Crystal record: In3Ga3S2Te4 (Cm)

The starting structure is that of GaTe (C2/m), with 1/2 of the Ga replaced by In and 1/3 of the Te replaced by S in one ordered arrangement.

We optimised the atoms and lattice with plane-wave HSE06+D3 in VASP, keeping the symmetry. For comparison we relaxed it with r2SCAN+D3(BJ) (our DFT code) and the machine-learned potential PET-MAD-S 1.6+D3(BJ).

Computing times, on virtual CPUs of a shared AMD EPYC server
Method | k-points | One run
HSE06+D3 (VASP) | 3×3×2 | not given
r2SCAN+D3(BJ) (our DFT code) | 6×6×3 | 1.7 min on 2 CPUs
MS-PBEl (VASP) | 6×6×3 | not given
revTPSS (VASP) | 6×6×3 | not given
G0W0@PBEsol (VASP) | 6×6×2 | not given
PET-MAD-S 1.6+D3(BJ) | n/a | under 1 s on 1 CPU
One run is the wall time to compute the 12-atom cell from scratch, at fixed geometry with those k-points, plus any analysis of its bands, orbitals and charges, which differs between methods. Semilocal runs correct the energies, forces and stresses of HSE06+D3 (VASP) for a coarse k-mesh, and a single run's time leaves them out.

Spin-orbit coupling is left out of the properties listed below, though the crystal holds Te. The formation energy's elemental references include the S8 molecule. HSE06+D3 (VASP): In tests on layered crystals, this functional mostly had a layer's own lattice within 1%, but put the layers 2 to 3% too far apart. The HSE06+D3 k-mesh is coarse, which can put its gap about 0.1 eV off.

{"space_group": "Cm (No. 8)", "abc_angstrom": [18.806, 4.008, 10.37], "angles": [90, 106.85, 90], "sites": [["S", "2a", 0.8713, 0, 0.9306], ["S", "2a", 0.1247, 0, 0.0698], ["Ga", "2a", 0.1357, 0, 0.4421], ["Ga", "2a", 0.4403, 0, 0.9119], ["Ga", "2a", 0.5572, 0, 0.0939], ["In", "2a", 0.8679, 0, 0.5546], ["In", "2a", 0.7697, 0, 0.706], ["In", "2a", 0.2268, 0, 0.2931], ["Te", "2a", 0.8281, 0, 0.2725], ["Te", "2a", 0.1658, 0, 0.7079], ["Te", "2a", 0.4709, 0, 0.6729], ["Te", "2a", 0.5416, 0, 0.3447]]}

Property | HSE06+D3 | r2SCAN+D3(BJ) | PET-MAD-S 1.6+D3(BJ)
Band gap (eV) | 1.56 | 1.18 | n/a
Formation energy (eV/atom) | n/a | −0.483 | −0.501
Volume per atom (Å³) | 31.17 | 30.86 | 30.59
Bulk modulus (GPa) | n/a | n/a | 22

rVV10 in our DFT code disagrees on the band gap, giving 0.46 eV.

At 0 K, rVV10 in our DFT code finds no imaginary vibration at the zone centre.